Crystal record: AgSi3 (P63/mmc)

This crystal was built from AgPb3 (P63/mmc) by replacing Pb by Si.

Method
The geometry is from PBEsol (VASP, 520 eV cutoff) under symmetry constraints. Values from the machine-learned potential MACE-MPA-0 follow a separate relaxation.

Computing times, on virtual CPUs of a shared server
Method | k-points | Work | Runs | Total CPU time
PBEsol (VASP) | 6×6×6 or 6×6×7 | 5 cells of 8 atoms, relaxed | 33 | 72 min
MACE-MPA-0 | n/a | 5 cells of 8 atoms, relaxed, some with phonons | 41 | under 20 s
This crystal was computed as one of a series. A total includes any relaxation, mostly from another method's geometry, and further runs for band edges, spin states, other properties or references, whose cells and meshes can differ.

A machine-learned potential finds that this structure, once disturbed, distorts and gains at least 250 meV per atom. PBEsol: This metal's phonons change too much with the k-mesh or smearing to give. The density of states is a broadened average over interpolated bands, and can be 20% or more from the value at the Fermi level itself.

Structure
The crystal is hexagonal (P63/mmc). Its primitive cell in fractional coordinates:
a, b, c = 5.578, 5.578, 4.644 Å; α, β, γ = 90°, 90°, 120°
Ag 0.6667 0.3333 0.25
Ag 0.3333 0.6667 0.75
Si 0.3209 0.1604 0.75
Si 0.8396 0.1604 0.75
Si 0.8396 0.6791 0.75
Si 0.6791 0.8396 0.25
Si 0.1604 0.8396 0.25
Si 0.1604 0.3209 0.25

Stability
At 0 K, PBEsol finds it unstable, with imaginary vibration at the zone centre (down to 117i cm⁻¹). In PBEsol it is unstable against its elements.

Properties
Method | Formation energy (eV/atom) | Volume per atom (Å³) | Density of states at E_F (states/eV per atom)
PBEsol | 0.464 | 15.64 | 0.37
MACE-MPA-0 | 0.547 | 16.33 | n/a

It has no band gap in PBEsol. With 9×9×9 k-points in place of 6×6×7, PBEsol gives a density of states at E_F of 0.47 states/eV per atom.